Relaxed structures: Al

Hydrostatic pressure was applied to Al. The atoms and the lattice relaxed at each pressure.

Al (Fm-3m), at 3 GPa, relaxed in PBEsol (VASP):
{"group": "Fm-3m", "cell": {"a": 3.97}, "sites": [["Al", "4a", 0, 0, 0]]}

Al (Fm-3m), at 3 GPa, relaxed in rSCAN (GPAW):
{"group": "Fm-3m", "cell": {"a": 3.958}, "sites": [["Al", "4a", 0, 0, 0]]}

Al (Fm-3m), at 6 GPa, relaxed in PBEsol (VASP):
{"group": "Fm-3m", "cell": {"a": 3.932}, "sites": [["Al", "4a", 0, 0, 0]]}

Al (Fm-3m), at 6 GPa, relaxed in rSCAN (GPAW):
{"group": "Fm-3m", "cell": {"a": 3.922}, "sites": [["Al", "4a", 0, 0, 0]]}

Al (Fm-3m), at 12 GPa, relaxed in PBEsol (VASP):
{"group": "Fm-3m", "cell": {"a": 3.868}, "sites": [["Al", "4a", 0, 0, 0]]}

Al (Fm-3m), at 12 GPa, relaxed in LDA (Quantum ESPRESSO):
{"group": "Fm-3m", "cell": {"a": 3.839}, "sites": [["Al", "4a", 0, 0, 0]]}

Al (Fm-3m), at 12 GPa, relaxed in rSCAN (GPAW):
{"group": "Fm-3m", "cell": {"a": 3.861}, "sites": [["Al", "4a", 0, 0, 0]]}
